Relaxed structures: La2PdCoSi4

In La2PdCoSi4, every Co atom was replaced by Pt or Au. Each began in the structure of La2PdCoSi4, and the atoms and the lattice relaxed within its symmetry.

La2PdAuSi4 (Amm2), held on the lattice of La2PdCoSi4, relaxed in PBEsol (VASP):
{"group": "Amm2", "cell": {"a": 6.513, "b": 3.928, "c": 11.479}, "sites": [["Au", "2b", 0.5, 0, 0.7182], ["La", "2a", 0, 0, 0.5558], ["La", "2b", 0.5, 0, 0.4413], ["Pd", "2a", 0, 0, 0.2804], ["Si", "4c", 0.186, 0, 0.853], ["Si", "4c", 0.3015, 0, 0.1492]]}
